Crystal record: Ta3Zr3CN2 (P3m1)

Ta3Zr3CN2 was modelled from Ta3Nb3CN2 (P3m1; itself made from Nb2N by substitution) by replacing Nb by Zr.

Structure relaxed by r2SCAN in our DFT code. Relaxed separately: the hybrid HSE06 (our DFT code).

Computing times, on virtual CPUs of a shared AMD EPYC server
Method | k-points | One run
r2SCAN (our DFT code) | 13×13×3 | 85 s on 1 CPU
r2SCAN-L (VASP) | 13×13×3 | not given
r2SCAN+SOC (our DFT code) | 13×13×3 | 4 min on 6 CPUs
HSE06 (our DFT code) | 12×12×3 | 67 s on 8 CPUs
HSE12+SOC (our DFT code) | 12×12×3 | 6.1 min on 16 CPUs
One run is the wall time to compute the 9-atom cell from scratch, at fixed geometry with those k-points, plus any analysis of its bands, orbitals and charges, which differs between methods.

The formation energy's elemental references include diamond-cubic C. The resistivity is only the part that phonons cause in a perfect, ordered crystal, by the Boltzmann equation with harmonic phonons and no thermal expansion. In tests, half of 74 compounds measured 1.1 to 2 times r2SCAN's value, or 1.2 to 2.1 times PBEsol's, in part from their defects. A quarter measured more, carbides often several times as much, and a few about a third less than was computed. Spin-orbit coupling is left out, and can matter with Ta: in tests with Ta, W, Re, Ir and Pt, leaving it out put the resistivity 4 to 36% low. With a mean free path under about 3 nm a real metal's resistivity begins to saturate. That is left out, and may be why PBEsol puts titanium's and vanadium's about 25% high. Vanadium's is 60% high in r2SCAN, which makes its coupling too strong. The mean over directions is the inverse of the mean conductivity, and is near a polycrystal's value. HSE06 tends to make a metal's bands too wide and its moments too large, so a GGA is often nearer to measurement. The density of states is a broadened average over interpolated bands, and can be 20% or more from the value at the Fermi level itself.

The crystal is trigonal, P3m1 (No. 156), with a = 3.181 Å, c = 15.298 Å. Its sites are C 1a (0, 0, 0.1716); N 1a (0, 0, 0.5043), 1a (0, 0, 0.8348); Zr 1c (2/3, 1/3, 0.0803), 1c (2/3, 1/3, 0.4164), 1c (2/3, 1/3, 0.7471); Ta 1b (1/3, 2/3, 0.2498), 1b (1/3, 2/3, 0.5829), 1b (1/3, 2/3, 0.9130).

Property | r2SCAN | HSE06
Formation energy (eV/atom) | −1.004 | −1.008
Volume per atom (Å³) | 14.89 | 14.76
Resistivity from phonons at 300 K (mean over directions), in μΩ cm | 63.9 | n/a
Density of states at E_F (states/eV per atom) | 0.50 | 0.30

It has no band gap in r2SCAN, and the states at the Fermi level are mainly Ta d and Zr d. It has none in HSE06 or HSE12+SOC either. PBEsol in our DFT code disagrees on the resistivity from phonons at 300 K (mean over directions), giving 89.0 μΩ cm.

At 0 K, r2SCAN finds no imaginary vibration in a supercell of 450 atoms, though PBEsol in our DFT code finds almost no stiffness against one strain.